Relaxed structures: BaIr8P4

In BaIr8P4, one P atom in 8 was replaced by S, As or Te. All runs used one cell of 26 atoms, in which the atoms and the lattice relaxed.

BaIr8P4 (P-1), relaxed in r2SCAN:
{"group": "P-1", "cell": {"a": 3.962, "b": 7.605, "c": 7.607, "alpha": 86.13, "beta": 74.91, "gamma": 74.91}, "sites": [["Ba", "1a", 0, 0, 0], ["Ir", "2i", 0.0144, 0.3508, 0.6209], ["Ir", "2i", 0.2527, 0.4089, 0.0859], ["Ir", "2i", 0.3384, 0.914, 0.4089], ["Ir", "2i", 0.3646, 0.6211, 0.6493], ["P", "2i", 0.2367, 0.204, 0.3228], ["P", "2i", 0.441, 0.3231, 0.7959]]}

BaIr8P4 (P-1), relaxed in PBEsol:
{"group": "P-1", "cell": {"a": 3.939, "b": 7.577, "c": 7.579, "alpha": 86.14, "beta": 74.95, "gamma": 74.94}, "sites": [["Ba", "1a", 0, 0, 0], ["Ir", "2i", 0.0142, 0.3517, 0.6204], ["Ir", "2i", 0.2515, 0.4098, 0.0874], ["Ir", "2i", 0.3387, 0.9126, 0.4098], ["Ir", "2i", 0.3653, 0.6206, 0.6484], ["P", "2i", 0.2377, 0.2023, 0.3226], ["P", "2i", 0.4403, 0.3227, 0.7976]]}

BaIr8P4 (P-1), relaxed in HSE06:
{"group": "P-1", "cell": {"a": 3.945, "b": 7.571, "c": 7.574, "alpha": 86.14, "beta": 74.92, "gamma": 74.91}, "sites": [["Ba", "1a", 0, 0, 0], ["Ir", "2i", 0.0143, 0.3511, 0.6209], ["Ir", "2i", 0.2519, 0.4099, 0.0865], ["Ir", "2i", 0.3381, 0.9134, 0.41], ["Ir", "2i", 0.3644, 0.6212, 0.6492], ["P", "2i", 0.2362, 0.2043, 0.3238], ["P", "2i", 0.4408, 0.324, 0.7955]]}

S substituting for P in BaIr8P4 (P-1), 1 in 8, relaxed in r2SCAN:
26
Lattice="-5.1943 5.1622 1.9801 5.2292 5.1974 1.9794 0.0005 -0.0006 -7.9176" pbc="T T T"
Ir -1.679 2.571 -5.942
P 0.619 2.722 -5.923
Ir 1.426 5.033 -5.941
Ir 2.637 3.52 -3.953
Ir -0.137 3.759 -3.958
P -2.442 4.542 -3.952
P 2.478 5.812 -3.955
Ir 0.163 6.606 -3.972
Ir -2.626 6.829 -3.934
Ir -1.676 2.543 -1.975
P 0.617 2.72 -1.993
Ir 1.41 5.062 -1.977
Ba 5.227 5.196 -1.984
Ir -1.38 5.314 -1.975
P -0.601 7.634 -1.981
Ir 1.703 7.804 -1.979
Ba 0.004 0.016 0.005
Ir 2.637 3.484 -0.005
Ir -0.092 3.741 0
P -2.414 4.543 -0.004
P 2.466 5.791 -0.002
Ir 0.159 6.615 0.013
Ir -2.628 6.829 -0.023
Ir -1.411 5.329 1.977
S -0.541 7.69 1.979
Ir 1.736 7.801 1.979

S substituting for P in BaIr8P4 (P-1), 1 in 8, relaxed in PBEsol:
26
Lattice="-5.1734 5.1415 1.9693 5.2088 5.1772 1.9685 0.0006 -0.0008 -7.8737" pbc="T T T"
Ir -1.67 2.575 -5.908
P 0.624 2.702 -5.89
Ir 1.415 5.016 -5.909
Ir 0.16 6.573 -3.951
Ir 2.615 3.512 -3.932
Ir -0.135 3.753 -3.936
P -2.441 4.516 -3.931
P 2.478 5.799 -3.932
Ir -2.601 6.798 -3.91
Ir -1.669 2.546 -1.965
P 0.62 2.699 -1.982
Ir 1.401 5.039 -1.964
Ir -1.367 5.291 -1.963
P -0.606 7.615 -1.971
Ir 1.693 7.76 -1.969
Ba 0.006 0.018 0.004
Ir 2.621 3.468 -0.004
Ir -0.093 3.736 0
P -2.414 4.516 -0.003
P 2.469 5.774 -0.003
Ir 0.156 6.584 0.014
Ir -2.604 6.801 -0.024
Ba 0.036 10.316 -0.003
Ir -1.395 5.314 1.965
S -0.551 7.656 1.968
Ir 1.72 7.758 1.969

S substituting for P in BaIr8P4 (P-1), 1 in 8, relaxed in HSE06:
26
Lattice="-5.1671 5.1368 1.9732 5.2018 5.1718 1.9726 0.0005 -0.0005 -7.8903" pbc="T T T"
Ir -1.675 2.572 -5.924
P 0.619 2.719 -5.904
Ir 1.425 5.01 -5.921
Ir 0.161 6.576 -3.957
Ba -0.001 0.002 -3.95
Ir 2.614 3.502 -3.939
Ir -0.136 3.735 -3.944
P -2.42 4.518 -3.939
P 2.458 5.788 -3.941
Ir -2.602 6.801 -3.919
Ir -1.673 2.54 -1.966
P 0.617 2.715 -1.985
Ir 1.402 5.036 -1.969
Ir -1.37 5.288 -1.968
P -0.602 7.59 -1.974
Ir 1.697 7.758 -1.972
Ba 0.005 0.018 0.005
Ir 2.619 3.458 -0.006
Ir -0.092 3.723 -0.001
P -2.394 4.515 -0.003
P 2.448 5.762 -0.003
Ir 0.158 6.583 0.011
Ir -2.606 6.798 -0.024
Ir -1.399 5.314 1.97
S -0.547 7.618 1.972
Ir 1.719 7.756 1.972

As substituting for P in BaIr8P4 (P-1), 1 in 8, relaxed in r2SCAN:
26
Lattice="-5.2382 5.2293 1.9828 5.2011 5.1925 1.9822 0.0004 0.0016 -7.9342" pbc="T T T"
Ba -0.001 0.036 -7.918
Ir -1.674 2.567 -5.938
P 0.625 2.751 -5.95
Ir 1.37 5.062 -5.935
Ba 0.003 0.038 -3.983
Ir 2.629 3.508 -3.969
Ir -0.154 3.811 -3.964
P -2.483 4.597 -3.971
P 2.451 5.809 -3.968
Ir -2.668 6.896 -3.972
Ir 0.139 6.592 -3.936
Ir -1.672 2.574 -1.998
P 0.625 2.75 -1.985
Ir 1.387 5.06 -1.998
Ir -1.441 5.349 -1.986
P -0.647 7.674 -1.985
Ir 1.664 7.837 -1.986
Ir 2.525 3.553 0.003
Ir -0.178 3.795 -0.003
P -2.488 4.61 -0.002
P 2.43 5.836 0.005
Ir 0.139 6.587 -0.037
Ir -2.669 6.899 0.002
Ir -1.432 5.326 1.982
As -0.652 7.748 1.98
Ir 1.735 7.817 1.981

As substituting for P in BaIr8P4 (P-1), 1 in 8, relaxed in PBEsol:
26
Lattice="-5.2213 5.2065 1.971 5.1871 5.1727 1.9704 0.0005 0.0013 -7.8861" pbc="T T T"
Ba -0.001 0.044 -7.868
Ir -1.664 2.568 -5.901
P 0.632 2.728 -5.913
Ir 1.361 5.041 -5.9
Ba 0.005 0.044 -3.962
Ir 2.609 3.498 -3.945
Ir -0.15 3.801 -3.941
P -2.483 4.567 -3.946
P 2.453 5.796 -3.943
Ir 0.135 6.558 -3.914
Ir -2.645 6.862 -3.946
Ir -1.663 2.574 -1.987
P 0.629 2.727 -1.973
Ir 1.376 5.039 -1.984
Ir -1.429 5.326 -1.974
P -0.65 7.654 -1.973
Ir 1.657 7.79 -1.974
Ir 2.508 3.537 0.003
Ir -0.176 3.786 -0.002
P -2.489 4.581 -0.002
P 2.433 5.819 0.004
Ir 0.136 6.552 -0.033
Ir -2.647 6.867 0.001
Ir -1.42 5.306 1.97
As -0.648 7.735 1.968
Ir 1.73 7.768 1.97

As substituting for P in BaIr8P4 (P-1), 1 in 8, relaxed in HSE06:
26
Lattice="-5.2147 5.2104 1.9735 5.1731 5.1689 1.9731 0.0003 0.002 -7.8981" pbc="T T T"
Ba -0.003 0.041 -7.881
Ir -1.669 2.567 -5.91
P 0.626 2.748 -5.924
Ir 1.36 5.043 -5.908
Ba 0.003 0.04 -3.966
Ir 2.604 3.489 -3.952
P -2.468 4.576 -3.954
Ir -2.65 6.87 -3.955
Ir -0.155 3.802 -3.945
P 2.431 5.788 -3.95
Ir 0.135 6.56 -3.919
Ir -1.668 2.572 -1.99
P 0.625 2.749 -1.975
Ir 1.384 5.042 -1.988
Ir -1.439 5.326 -1.978
P -0.654 7.632 -1.977
Ir 1.654 7.795 -1.978
Ir 2.506 3.534 0.004
Ir -0.18 3.779 -0.004
P -2.472 4.59 -0.003
P 2.41 5.812 0.006
Ir 0.135 6.561 -0.038
Ir -2.65 6.875 0.002
Ir -1.427 5.304 1.972
As -0.655 7.708 1.971
Ir 1.723 7.775 1.972

Te substituting for P in BaIr8P4 (P-1), 1 in 8, relaxed in r2SCAN:
26
Lattice="-5.2977 5.274 1.9947 5.2219 5.1997 1.9919 0.0022 0.0022 -7.979" pbc="T T T"
Ba 0.007 0.128 -7.927
Ir -1.67 2.565 -5.954
P 0.638 2.79 -5.981
Ir 1.367 5.077 -5.951
Ba 0.016 0.124 -4.041
Ir 2.643 3.498 -3.992
Ir -0.159 3.832 -3.985
P -2.514 4.608 -3.983
P 2.449 5.813 -3.986
Ir -2.734 6.92 -3.984
Ir 0.134 6.6 -3.917
Ir -1.667 2.579 -2.033
P 0.631 2.778 -2.005
Ir 1.387 5.076 -2.022
Ir -1.493 5.366 -2.001
P -0.677 7.714 -2.002
Ir 1.658 7.856 -2
Ir 0.124 6.596 -0.085
Ir 2.412 3.583 0.008
Ir -0.223 3.794 -0.009
P -2.51 4.645 -0.007
P 2.395 5.874 0.007
Ir -2.736 6.93 -0.003
Ir -1.508 5.315 2.003
Te -0.682 7.845 1.99
Ir 1.832 7.807 1.984

Te substituting for P in BaIr8P4 (P-1), 1 in 8, relaxed in PBEsol:
26
Lattice="-5.2833 5.2505 1.9816 5.2091 5.178 1.9786 0.0024 0.0014 -7.924" pbc="T T T"
Ir -1.66 2.564 -5.906
P 0.647 2.762 -5.936
Ir 1.347 5.053 -5.915
Ba 0.023 0.143 -4.009
Ir 2.621 3.488 -3.965
Ir -0.156 3.821 -3.958
P -2.515 4.575 -3.958
P 2.449 5.797 -3.958
Ir -2.71 6.881 -3.955
Ir 0.124 6.568 -3.897
Ir -1.657 2.573 -2.023
P 0.638 2.753 -1.992
Ir 1.37 5.055 -2.006
Ir -1.48 5.335 -1.986
P -0.684 7.692 -1.985
Ir 1.648 7.806 -1.985
Ir 0.114 6.559 -0.074
Ba 0.005 0.147 0.047
Ir 2.393 3.556 0.007
Ir -0.226 3.779 -0.007
P -2.512 4.611 -0.003
P 2.396 5.849 0.002
Ir -2.716 6.892 -0.004
Ir -1.485 5.299 1.988
Ir 1.833 7.748 1.974
Te -0.669 7.854 1.977

Te substituting for P in BaIr8P4 (P-1), 1 in 8, relaxed in HSE06:
26
Lattice="-5.2707 5.2643 1.9866 5.1823 5.1765 1.985 0.0013 0.0021 -7.9486" pbc="T T T"
P 0.635 2.794 -5.962
Ir -1.664 2.57 -5.932
Ir 1.366 5.064 -5.927
Ba 0.011 0.135 -4.019
Ir 2.611 3.479 -3.977
Ir -0.163 3.832 -3.971
P -2.501 4.593 -3.966
P 2.424 5.793 -3.97
Ir -2.719 6.904 -3.967
Ir 0.124 6.572 -3.903
Ir -1.667 2.582 -2.028
P 0.627 2.782 -1.997
Ir 1.387 5.061 -2.011
Ir -1.501 5.347 -1.992
P -0.691 7.675 -1.995
Ir 1.64 7.817 -1.994
Ir 0.114 6.576 -0.086
Ba 0 0.134 0.044
Ir 2.395 3.557 0.01
Ir -0.227 3.784 -0.014
P -2.497 4.633 -0.005
P 2.371 5.846 0.01
Ir -2.72 6.916 -0.004
Ir -1.519 5.298 1.996
Te -0.69 7.8 1.983
Ir 1.809 7.773 1.976
